Relaxed structures: HfSiO4

Biaxial strain was applied to HfSiO4 in the (111) plane. Positive strain is tensile. Indices refer to the conventional cell of the ordered crystal (F-43m). The atoms and the rest of the lattice relaxed, so that the only stress is the imposed one.

HfSiO4 (F-43m), -1% biaxial strain in the (111) plane, relaxed in PBE (VASP):
{"group": "R3m", "cell": {"a": 5.771, "c": 14.453}, "sites": [["Hf", "3a", 0, 0, 0.5018], ["O", "3a", 0, 0, 0.6362], ["O", "9b", 0.1802, 0.3605, 0.4543], ["Si", "3a", 0, 0, 0.749]]}

HfSiO4 (F-43m), +1% biaxial strain in the (111) plane, relaxed in PBE (VASP):
{"group": "R3m", "cell": {"a": 5.888, "c": 14.107}, "sites": [["Hf", "3a", 0, 0, 0.4982], ["O", "3a", 0, 0, 0.635], ["O", "9b", 0.1813, 0.3627, 0.4553], ["Si", "3a", 0, 0, 0.751]]}

HfSiO4 (F-43m), +2% biaxial strain in the (111) plane, relaxed in PBE (VASP):
{"group": "R3m", "cell": {"a": 5.946, "c": 13.936}, "sites": [["Hf", "3a", 0, 0, 0.5037], ["O", "3a", 0, 0, 0.3656], ["O", "9b", 0.0303, 0.5151, 0.8776], ["Si", "3a", 0, 0, 0.248]]}

HfSiO4 (F-43m), +2% biaxial strain in the (111) plane, other dimensions held, relaxed in PBE (VASP):
{"group": "R3m", "cell": {"a": 5.946, "c": 14.28}, "sites": [["Hf", "3a", 0, 0, 0.5015], ["O", "3a", 0, 0, 0.3648], ["O", "9b", 0.0293, 0.5146, 0.8782], ["Si", "3a", 0, 0, 0.2491]]}
